Crystal record: Sc2AsSe (R-3m)

This crystal was built from Sc2AsS (R-3m) by replacing S by Se.

Structure relaxed by r2SCAN in our DFT code. Relaxed separately: PBEsol (our DFT code).

Computing times, on virtual CPUs of a shared AMD EPYC server
Method | k-points | One run
r2SCAN (our DFT code) | 12×12×12 | 38 s on 1 CPU
PBEsol (our DFT code) | 12×12×12 | 30 s on 1 CPU
LAK (VASP) | 12×12×12 | not given
TM (VASP) | 12×12×12 | not given
HSE06 (our DFT code) | 10×10×10 | 29 s on 8 CPUs
One run is the wall time to compute the 4-atom cell from scratch, at fixed geometry with those k-points, plus any analysis of its bands, orbitals and charges, which differs between methods.

The plasma energy is the unscreened one, from the bands' slopes on the Fermi surface, which was sampled on a fine grid of its own, and not on the k-mesh. It is not the plasmon's energy, which is shifted by transitions between bands. Among metals that have been measured, Drude fits to optical data mostly come within 10% of such values for simple and noble metals. They are up to about 40% lower for transition metals and their compounds, and lower still for strongly correlated ones. The mean over directions is a root mean square. The resistivity is only the part that phonons cause in a perfect, ordered crystal, by the Boltzmann equation with harmonic phonons and no thermal expansion. In tests, half of 74 compounds measured 1.1 to 2 times r2SCAN's value, or 1.2 to 2.1 times PBEsol's, in part from their defects. A quarter measured more, carbides often several times as much, and a few about a third less than was computed. The mean over directions is the inverse of the mean conductivity, and is near a polycrystal's value.

The crystal is trigonal (R-3m). Its primitive cell in POSCAR format:
Sc2AsSe
1.0
1.931 3.3445 0
-1.931 3.3445 0
0 -2.2297 6.3519
Se Sc As
1 2 1
Direct
0.5 0.5 0.5
0.2548 0.2548 0.7645
0.7452 0.7452 0.2355
0 0 0

Property | Method and value
Formation energy (eV/atom) | r2SCAN gives −1.784, PBEsol gives −1.604
Volume per atom (Å³) | r2SCAN gives 20.51, PBEsol gives 19.78
Resistivity from phonons at 300 K (mean over directions), in μΩ cm | r2SCAN gives 19.3, PBEsol gives 18.2
Drude plasma energy (mean over directions), in eV | r2SCAN gives 4.57, PBEsol gives 4.77

It has no band gap in r2SCAN, and the states at the Fermi level are mainly Sc d. It has none in HSE06 either.

At 0 K, r2SCAN finds no imaginary vibration in a supercell of 256 atoms.